Relaxed structures: TiMnRhGe

The outermost plane of Ge on both faces of a (110) film of TiMnRhGe was replaced by Si, Sn or Pb. The film has 24 atoms in its cell. They relaxed, at the in-plane lattice that an earlier step gave it.

A (110) film of TiMnRhGe, about 13 Å thick, spin-polarized, relaxed in PBEsol:
24
Lattice="5.9105 0 0 0 4.1794 0 0 0 23.472" pbc="T T F"
Ge 5.902 2.09 6.37
Mn 4.515 0 6.502
Ti 2.883 2.09 6.489
Rh 1.426 0 6.597
Ti 0.01 0 8.626
Ge 2.956 0 8.596
Mn 1.507 2.09 8.572
Rh 4.429 2.09 8.575
Rh 1.484 0 10.691
Mn 4.434 0 10.707
Ti 2.968 2.09 10.678
Ge 5.907 2.09 10.686
Ti 0.012 0 12.794
Ge 2.952 0 12.786
Mn 1.478 2.09 12.765
Rh 4.439 2.09 12.781
Ti 2.965 2.09 14.846
Rh 1.473 0 14.897
Mn 4.462 0 14.9
Ge 0 2.09 14.876
Rh 4.381 2.09 16.875
Ti 5.838 0 16.983
Mn 1.56 2.09 16.97
Ge 2.947 0 17.102

A (110) film of TiMnRhGe, about 13 Å thick, spin-polarized, relaxed in r2SCAN (doubtful):
24
Lattice="5.9105 0 0 0 4.1794 0 0 0 23.472" pbc="T T F"
Mn 4.569 0 5.848
Ge 0.053 2.09 6.386
Rh 1.488 0 6.546
Ti 2.868 2.09 6.52
Ti 5.881 0 8.535
Ge 2.966 0 8.574
Mn 1.494 2.09 8.554
Rh 4.418 2.09 8.58
Rh 1.443 0 10.644
Mn 4.412 0 10.698
Ti 2.948 2.09 10.686
Ge 5.877 2.09 10.701
Ge 2.922 0 12.771
Ti 5.903 0 12.786
Mn 1.457 2.09 12.774
Rh 4.399 2.09 12.828
Rh 1.462 0 14.892
Mn 4.449 0 14.918
Ge 0.01 2.09 14.898
Ti 2.926 2.09 14.937
Rh 4.443 2.09 16.926
Ti 5.823 0 16.952
Ge 3.009 0 17.086
Mn 1.614 2.09 17.624

A (110) film of TiMnRhGe, about 13 Å thick, with Si for the outermost Ge, spin-polarized, relaxed in PBEsol:
24
Lattice="5.9105 0 0 0 4.1794 0 0 0 23.7303" pbc="T T F"
Mn 4.545 0 6.616
Ti 2.879 2.09 6.606
Rh 1.386 0 6.729
Si 0.021 2.09 6.654
Ge 2.954 0 8.707
Mn 1.501 2.09 8.698
Rh 4.429 2.09 8.701
Ti 0.005 0 8.761
Rh 1.484 0 10.817
Mn 4.431 0 10.836
Ti 2.967 2.09 10.812
Ge 5.905 2.09 10.818
Ti 0.012 0 12.918
Ge 2.95 0 12.912
Mn 1.475 2.09 12.894
Rh 4.44 2.09 12.914
Rh 1.474 0 15.03
Mn 4.456 0 15.033
Ti 2.96 2.09 14.969
Ge 5.91 2.09 15.024
Rh 4.342 2.09 17.001
Si 2.976 0 17.076
Ti 5.835 0 17.124
Mn 1.589 2.09 17.115

A (110) film of TiMnRhGe, about 13 Å thick, with Sn for the outermost Ge, spin-polarized, relaxed in PBEsol:
24
Lattice="5.9105 0 0 0 4.1794 0 0 0 23.7303" pbc="T T F"
Sn 5.883 2.09 6.181
Ti 2.908 2.09 6.609
Rh 1.507 0 6.721
Mn 4.405 0 6.665
Ti 0.022 0 8.738
Mn 1.507 2.09 8.705
Rh 4.44 2.09 8.684
Ge 2.953 0 8.776
Rh 1.476 0 10.832
Mn 4.441 0 10.837
Ti 2.97 2.09 10.791
Ge 5.907 2.09 10.807
Ti 0.015 0 12.939
Ge 2.951 0 12.924
Mn 1.485 2.09 12.894
Rh 4.432 2.09 12.898
Rh 1.484 0 15.046
Mn 4.462 0 15.025
Ti 2.977 2.09 14.992
Ge 5.908 2.09 14.954
Rh 4.462 2.09 17.009
Ti 5.863 0 17.121
Mn 1.45 2.09 17.065
Sn 2.928 0 17.549

A (110) film of TiMnRhGe, about 13 Å thick, with Pb for the outermost Ge, spin-polarized, relaxed in PBEsol:
24
Lattice="5.9105 0 0 0 4.1794 0 0 0 23.7303" pbc="T T F"
Pb 5.866 2.09 5.936
Ti 2.89 2.09 6.634
Rh 1.51 0 6.722
Mn 4.404 0 6.681
Ti 0.023 0 8.737
Mn 1.512 2.09 8.701
Rh 4.448 2.09 8.671
Ge 2.956 0 8.784
Rh 1.478 0 10.836
Mn 4.446 0 10.839
Ti 2.977 2.09 10.784
Ge 5.908 2.09 10.804
Ti 0.021 0 12.946
Ge 2.953 0 12.927
Mn 1.49 2.09 12.891
Rh 4.433 2.09 12.895
Ge 0.001 2.09 14.946
Mn 4.468 0 15.03
Ti 2.979 2.09 14.994
Rh 1.493 0 15.059
Mn 1.449 2.09 17.05
Rh 4.465 2.09 17.008
Ti 5.845 0 17.097
Pb 2.911 0 17.794
